Na2MnF6 (P-3m1)

The starting structure is that of Li2MnF6 (P-3m1), with Li replaced by Na.

Method
VASP relaxed the atoms and the lattice in PBE+U, with PBE PAW potentials (F, Na_pv, Mn_pv), a 520 eV cutoff, Gaussian smearing of 0.05 eV, U = 3.9 eV on Mn d and 3×3×5 k-points along the computed cell's own vectors. r2SCAN was run once at that geometry, with no U, from the same starting spins. The spins are collinear and spin–orbit coupling is left out, so no moment has an orbital part. An atom's moment is the part within a sphere round it, so the atoms' moments needn't add up to the cell's. In a test, such moments on V to Ni lay typically 0.2 to 0.4 μB from measured ordered moments. In a test, a search of spin orders like the one below ended with antiparallel spins for three in four known antiferromagnets, and with parallel ones for seven in eight ferromagnets.

Computing times, on virtual CPUs of a shared Intel Xeon server
Method | k-points | Work | Runs | Total CPU time
PBE+U (VASP) | 3×3×5 | 1 cell of 27 atoms, relaxed | 4 | 2.7 h
r2SCAN (VASP) | 3×3×5 | 1 cell of 27 atoms, fixed geometry | 1 | 84 min
A total includes any relaxation, mostly from another method's geometry, and further runs for band edges, spin states, other properties or references, whose cells and meshes can differ.

The PBE+U formation energy is against the pure elements, each relaxed by the same method but with no U on Mn. It includes the fitted corrections of Wang et al. (2021) that the Materials Project uses: −0.462 eV for each F and −1.668 eV for each Mn. In a test on known compounds, such values lay typically 0.05 eV per atom from measured enthalpies, and over 0.18 in one case of ten. It doesn't show whether the crystal is stable against other compounds.

Structure
The crystal is trigonal, P-3m1 (No. 164), with a = 9.590 Å, c = 4.656 Å. These and the sites are of the conventional cell, and the computed one has 27 atoms.

Element | Site | Position | Spin moment in PBE+U (μB) | Spin moment in r2SCAN (μB)
F | 6i | 0.0935, 0.1871, 0.2148 | −0.01 | 0.02
F | 6i | 0.4834, 0.2417, 0.2751 | 0.00 | 0.02
F | 6i | 0.1493, 0.5747, 0.2740 | 0.00 | 0.02
Na | 6g | 0, 0.3422, 0 | 0.00 | 0.00
Mn | 2d | 1/3, 2/3, 0.4997 | 2.97 | 2.82
Mn | 1a | 0, 0, 0 | 2.98 | 2.84

Results
Property | Method and value
Net spin moment of the 27-atom cell | PBE+U gives 9.00 μB, r2SCAN gives 9.01 μB
Formation energy | PBE+U gives −2.806 eV/atom
Volume | PBE+U gives 13.73 Å³ per atom

In PBE+U the state given has parallel spins, and a gap at the computed k-points. Its spins started with sizes of 5 μB on Mn. The crystal was first relaxed from a start with parallel spins, and two other patterns of signs were then tried at that geometry. The first state is the one given. The nearest other had antiparallel spins that don't cancel, with a net moment of 3.00 μB for this cell, and lay within 1 meV per atom of Mn of it, above or below. So small a difference leaves the true order open. The relaxation kept the symmetry of the atoms and their starting spins. Any distortions of under 0.02 Å were then averaged out.